Crystal record: Na3BrI2 (Imm2)

Na3BrI2 was modelled from Ag3BrI2 (Imm2) by replacing Ag by Na.

We optimised the atoms and lattice with plane-wave PBEsol in VASP, keeping the symmetry. We then ran the hybrid HSE06 (VASP) and TASK (GPAW) on the result. For comparison we relaxed it with the machine-learned potential PET-OMAD-S.

Computing times, on virtual CPUs of a shared Intel Xeon server
Method | k-points | One run
PBEsol (VASP) | 6×6×6 | not given
TASK (GPAW) | 6×6×6 | 10 min on 2 CPUs
HSE06 (VASP) | 4×4×4 | not given
PET-OMAD-S | n/a | under 1 s on 1 CPU
One run is the wall time to compute the 6-atom cell from scratch, at fixed geometry with those k-points, plus any analysis of its bands, orbitals and charges, which differs between methods. Semilocal runs correct the energies, forces and stresses of HSE06 (VASP) for a coarse k-mesh, and a single run's time leaves them out.

Spin-orbit coupling is left out of the properties listed below, though the crystal holds I. The formation energy's elemental references include the Br2 molecule and the I2 molecule. TASK is a meta-GGA for band gaps, whose exchange depends strongly on the kinetic energy density, with LDA correlation. The HSE06 k-mesh is coarse, which can put its gap about 0.05 eV off.

data_Na3BrI2
_symmetry_space_group_name_H-M 'Imm2'
_symmetry_Int_Tables_number 44
_cell_length_a 4.871
_cell_length_b 14.689
_cell_length_c 6.832
_cell_angle_alpha 90
_cell_angle_beta 90
_cell_angle_gamma 90
loop_
_atom_site_label
_atom_site_fract_x
_atom_site_fract_y
_atom_site_fract_z
Br1 0 0.5 0.2674
Na1 0 0 0.9859
Na2 0 0.3424 0.0289
I1 0 0.1643 0.261

Property | Method and value
Band gap (eV) | PBEsol gives 3.59, HSE06 gives 4.68, TASK gives 6.94
Formation energy (eV/atom) | PBEsol gives −1.411, PET-OMAD-S gives −1.386
Volume per atom (Å³) | PBEsol gives 40.74, PET-OMAD-S gives 40.72
Mean static permittivity | PBEsol gives 4.2
Bulk modulus (GPa) | PBEsol gives 12, PET-OMAD-S gives 12
Harmonic-mean electron mass (m_e) | PBEsol gives 0.365, HSE06 gives 0.372, TASK gives 0.422
Long-wavelength refractive index | PBEsol gives 1.61
Shear modulus (GPa) | PBEsol gives 1, PET-OMAD-S gives 2

In PBEsol the gap is nearly direct; the valence edge is mainly I p; the conduction edge is mainly Na s and I s. Local-orbital PBEsol in the program SIESTA has no result, as its relaxation didn't settle in 14 steps.

At 0 K, PBEsol finds no imaginary vibration at the zone centre.